HfW2S8 (P-3m1)

HfW2S8 was derived from HfW2O8 (P-3m1) by replacing O by S.

How was it computed?
Structure relaxed by rev-vdW-DF2 in the program VASP. Also run on that structure: the hybrid HSE06+D3(BJ) (VASP). Relaxed separately: the machine-learned potential PET-OMAD-S+D3(BJ).

Computing times, on virtual CPUs of a shared Intel Xeon server
Method | k-points | One run
rev-vdW-DF2 (VASP) | 4×4×3 | 2.8 min on 2 CPUs
r2SCAN+D3(BJ) (VASP) | 4×4×3 | 3.3 min on 1 CPU
HSE06+D3(BJ) (VASP) | 3×3×3 | 5.2 min on 16 CPUs
PET-OMAD-S+D3(BJ) | n/a | under 1 s on 1 CPU
One run is the wall time to compute the 11-atom cell from scratch, at fixed geometry with those k-points, plus any analysis of its bands, orbitals and charges, which differs between methods. Semilocal runs correct the energies, forces and stresses of HSE06+D3(BJ) (VASP) for a coarse k-mesh, and a single run's time leaves them out.

The cell's proportions changed by 24% as it relaxed. A machine-learned potential finds that this structure, once disturbed, distorts and gains at least 68 meV per atom. Spin-orbit coupling is left out of the properties listed below, though the crystal holds W. The formation energy's elemental references include the S8 molecule. The HSE06+D3(BJ) k-mesh is coarse, which can put its gap about 0.05 eV off.

Where are the atoms?
data_HfW2S8
_symmetry_space_group_name_H-M 'P-3m1'
_symmetry_Int_Tables_number 164
_cell_length_a 7.211
_cell_length_b 7.211
_cell_length_c 6.118
_cell_angle_alpha 90
_cell_angle_beta 90
_cell_angle_gamma 120
loop_
_atom_site_label
_atom_site_fract_x
_atom_site_fract_y
_atom_site_fract_z
S1 0.6667 0.3333 0.3159
S2 0.1611 0.3223 0.2442
Hf1 0 0 0
W1 0.3333 0.6667 0.3357

What does the calculation predict?
Property | Method and value
Band gap (eV) | rev-vdW-DF2 gives 0.83, HSE06+D3(BJ) gives 1.40
Formation energy (eV/atom) | rev-vdW-DF2 gives −0.596
Volume per atom (Å³) | rev-vdW-DF2 gives 25.05, PET-OMAD-S+D3(BJ) gives 23.21
Harmonic-mean electron mass (m_e) | HSE06+D3(BJ) gives 0.683

In rev-vdW-DF2 the gap is direct; the valence edge is mainly S p; the conduction edge is mainly Hf d, W d and S p. VdW-DF2 in the program VASP disagrees on the volume per atom, giving 28.27 Å³.

What is known of its stability?
At 0 K, rev-vdW-DF2 finds a vibration that is very soft or unstable.